Monoclinic C12H8AuN5O3 from first principles

C12H8AuN5O3 was built from C12H8AgN5O3 (C2) by replacing Ag by Au.

Our DFT code relaxed the cell in r2SCAN+D3(BJ), with our DFT code's soft PAW datasets, plane waves to 500 eV, Gaussian smearing of 0.02 eV. That geometry also served for the hybrid HSE06+D3(BJ) (our DFT code).

Computing times, on virtual CPUs of a shared AMD EPYC server
Method | k-points | One run
r2SCAN+D3(BJ) (our DFT code) | 6×3×3 | 2.2 min on 1 CPU
r2SCAN+D3(BJ) (VASP) | 6×3×3 | not given
r2SCAN+D3(BJ)-ATM (our DFT code) | 6×3×3 | 89 s on 1 CPU
HISS (our DFT code) | 5×3×3 | 2.9 min on 2 CPUs
HSE06+D3(BJ) (our DFT code) | 5×3×3 | 2.9 min on 2 CPUs
One run is the wall time to compute the 29-atom cell from scratch, at fixed geometry with those k-points, plus any analysis of its bands, orbitals and charges, which differs between methods. Semilocal runs correct the energies, forces and stresses of HISS (our DFT code) and HSE06+D3(BJ) (our DFT code) for a coarse k-mesh, and a single run's time leaves them out.

The formation energy's elemental references include diamond-cubic C. The HSE06+D3(BJ) k-mesh is coarse, which can put its gap about 0.05 eV off.

Monoclinic, C2 (No. 5), with a = 26.207 Å, b = 7.001 Å, c = 3.563 Å, β = 93.8°
H 4c (0.4167, 0.369, 0.276), 4c (0.2756, 0.071, 0.436), 4c (0.1716, 0.292, 0.332), 4c (0.0761, 0.318, 0.313)
C 4c (0.3955, 0.246, 0.362), 4c (0.3422, 0.240, 0.341), 4c (0.3169, 0.076, 0.451), 4c (0.1538, 0.422, 0.422), 4c (0.1010, 0.434, 0.411), 4c (0.3147, 0.403, 0.200)
N 4c (0.4228, 0.094, 0.484), 4c (0.2929, 0.536, 0.081), 2a (0, 0.088, 0)
O 2a (0, 0.267, 0), 4c (0.0393, 0.999, 0.122)
Au 2b (0, 0.602, 1/2)

Property | Method and value
Band gap (eV) | r2SCAN+D3(BJ) gives 1.49, HSE06+D3(BJ) gives 2.39
Formation energy (eV/atom) | r2SCAN+D3(BJ) gives 0.008
Volume per atom (Å³) | r2SCAN+D3(BJ) gives 11.25
Harmonic-mean electron mass (m_e) | r2SCAN+D3(BJ) gives 3.518, HSE06+D3(BJ) gives 3.267

In r2SCAN+D3(BJ) the gap is nearly direct; the valence edge is mainly O p and Au d; the conduction edge is mainly C p and N p. LMBJ in the program VASP has no result, as it failed a test of convergence.

At 0 K, rVV10 in our DFT code finds it unstable, with imaginary vibration at the zone centre (down to 28i cm⁻¹).